Relaxed structures: Mg2Ag3In3

One point defect at a time was put into Mg2Ag3In3: Mg vacancy (site 1 of 2); Ag-on-Mg antisite (site 2 of 2); Ag interstitial. The perfect cell has 24 atoms. Its lattice was held, and the atoms relaxed.

A neutral Mg vacancy (site 1 of 2) in Mg2Ag3In3 (P-6m2), 24-atom cell, relaxed in PBE (VASP):
{"group": "R32", "cell": {"a": 11.03, "c": 14.33}, "sites": [["Ag", "9d", 0, 0.493, 0], ["Ag", "18f", 0.0239, 0.5261, 0.3356], ["In", "9e", 0, 0.1691, 0.5], ["In", "18f", 0.0015, 0.1666, 0.8558], ["Mg", "6c", 0, 0, 0.323], ["Mg", "9e", 0, 0.6676, 0.5]]}

A neutral Ag-on-Mg antisite (site 2 of 2) in Mg2Ag3In3 (P-6m2), 24-atom cell, relaxed in PBE (VASP):
{"group": "R32", "cell": {"a": 11.03, "c": 14.33}, "sites": [["Ag", "3b", 0, 0, 0.5], ["Ag", "9d", 0, 0.8387, 0], ["Ag", "18f", 0.0032, 0.8415, 0.3308], ["In", "9e", 0, 0.5059, 0.5], ["In", "18f", 0.0061, 0.5052, 0.1666], ["Mg", "6c", 0, 0, 0.1651], ["Mg", "9d", 0, 0.3305, 0]]}

A neutral Ag interstitial in Mg2Ag3In3 (P-6m2), 24-atom cell, relaxed in PBE (VASP):
25
Lattice="-3.1842 5.5152 4.7767 -3.1842 -5.5152 4.7767 6.3685 0 4.7767" pbc="T T T"
Ag -0.714 2.244 2.516
Ag -0.864 -0.771 2.581
Mg -3.056 -2.061 4.706
In 1.624 0.649 4.67
In -3.058 3.691 4.724
In -1.56 0.795 4.829
Mg 0.272 3.411 4.944
In 4.784 0.793 4.976
In 0.114 -1.848 5.175
Mg 2.836 2.246 6.92
Ag -1.232 4.614 6.947
Mg -1.228 -3.557 7.012
Ag 2.635 -0.667 7.016
Ag 0.105 1.461 7.137
Ag -2.2 -0.818 7.228
Ag 1.564 -3.306 7.266
Mg -2.597 2.155 7.274
In 0.118 -1.769 9.052
In -4.547 0.706 9.184
Mg 0.047 3.455 9.295
In 1.821 0.825 9.373
In -1.436 0.757 9.655
Ag 1.236 -0.801 11.599
Ag 1.061 2.255 11.687
Ag -1.619 -0.761 12.073
